Crystal record: Ti3Al4 (C2/m)

Ti3Al4 was modelled from Ni3Al4 (C2/m; itself made from Ni3Sn4 by substitution) by replacing Ni by Ti.

How was it computed?
The geometry is from PBEsol (VASP, 450 eV cutoff) under symmetry constraints. Single-point runs followed with r2SCAN (VASP).

Computing times, on virtual CPUs of a shared server
Method | k-points | One run
PBEsol (VASP) | 11×11×9 | 2.5 min on 4 CPUs
r2SCAN (VASP) | 11×11×9 | 5.4 min on 8 CPUs
One run is the wall time to compute the 7-atom cell from scratch, at fixed geometry with those k-points, plus any analysis of its bands, orbitals and charges, which differs between methods.

An atom moved by 1.3 Å as the cell relaxed, so its bonds may not be those that it was built with. The cell's proportions changed by 60% as it relaxed. The density of states is a broadened average over interpolated bands, and can be 20% or more from the value at the Fermi level itself.

Where are the atoms?
The crystal is monoclinic (C2/m). Its primitive cell in JSON:
{"lattice_angstrom": [[4.697, -2.096, 0.5122], [4.697, 2.096, 0.5122], [-0.5748, 0.0, 5.585]], "species": ["Al", "Al", "Al", "Al", "Ti", "Ti", "Ti"], "fractional": [[0.581, 0.581, 0.286], [0.419, 0.419, 0.714], [0.8597, 0.8597, 0.4283], [0.1403, 0.1403, 0.5717], [0.0, 0.0, 0.0], [0.708, 0.708, 0.8514], [0.292, 0.292, 0.1486]]}

What does the calculation predict?
Formation energy (eV/atom): PBEsol gives −0.268
Volume per atom (Å³): PBEsol gives 15.89
Density of states at E_F (states/eV per atom): PBEsol gives 0.74, r2SCAN gives 0.65

It has no band gap in PBEsol, and the states at the Fermi level are mainly Ti d. The machine-learned potential MACE-MPA-0 has no result, as it relaxes the parent to another structure.